IrMoO5 (Pmma)

The starting structure is that of Ta2O5 (Pbam), with Ta replaced by equal parts of Ir and Mo in one ordered arrangement.

How was it computed?
The geometry is from r2SCAN (VASP, 520 eV cutoff) under symmetry constraints. Values from PBEsol (VASP) and the machine-learned potential PET-MAD-S 1.6 follow a separate relaxation.

Computing times, on virtual CPUs of a shared Intel Xeon server
Method | k-points | One run
r2SCAN (VASP) | 9×5×5 | not given
r2SCAN (GPAW) | 9×5×5 | 9.2 min on 8 CPUs
PBEsol (VASP) | 9×5×5 | not given
MS2 (VASP) | 9×5×5 | not given
PET-MAD-S 1.6 | n/a | under 1 s on 1 CPU
One run is the wall time to compute the 14-atom cell from scratch, at fixed geometry with those k-points, plus any analysis of its bands, orbitals and charges, which differs between methods.

A machine-learned potential finds that this structure, once disturbed, distorts and gains at least 8 meV per atom. The density of states is a broadened average over interpolated bands, and can be 20% or more from the value at the Fermi level itself. The k-mesh alone can make changes of about 3% in the density of states, so its trend here is hardly resolved.

Where are the atoms?
Orthorhombic, Pmma (No. 51), with a = 6.908 Å, b = 3.759 Å, c = 6.208 Å
O 2a (0, 0, 0), 2e (1/4, 0, 0.548), 4j (0.050, 1/2, 0.321), 2f (3/4, 1/2, 0.147)
Mo 2f (1/4, 1/2, 0.537)
Ir 2b (0, 1/2, 0)

What is known of its stability?
At 0 K, PBEsol finds no imaginary vibration at the zone centre, though PET-MAD-S 1.6 finds it unstable, with imaginary vibration in a supercell of 56 atoms (down to 66i cm⁻¹).

What does the calculation predict?
Property | r2SCAN | PBEsol | PET-MAD-S 1.6
Formation energy (eV/atom) | −1.442 | −1.396 | n/a
Volume per atom (Å³) | 11.52 | 11.39 | 11.51
Bulk modulus (GPa) | n/a | n/a | 210
Density of states within 0.4 eV of E_F (states/eV per atom) | 0.34 | 0.36 | n/a
Highest phonon at Γ (cm⁻¹) | n/a | 845 | 824

It has no band gap in r2SCAN, and the states at the Fermi level are mainly Ir d, O p and Mo d.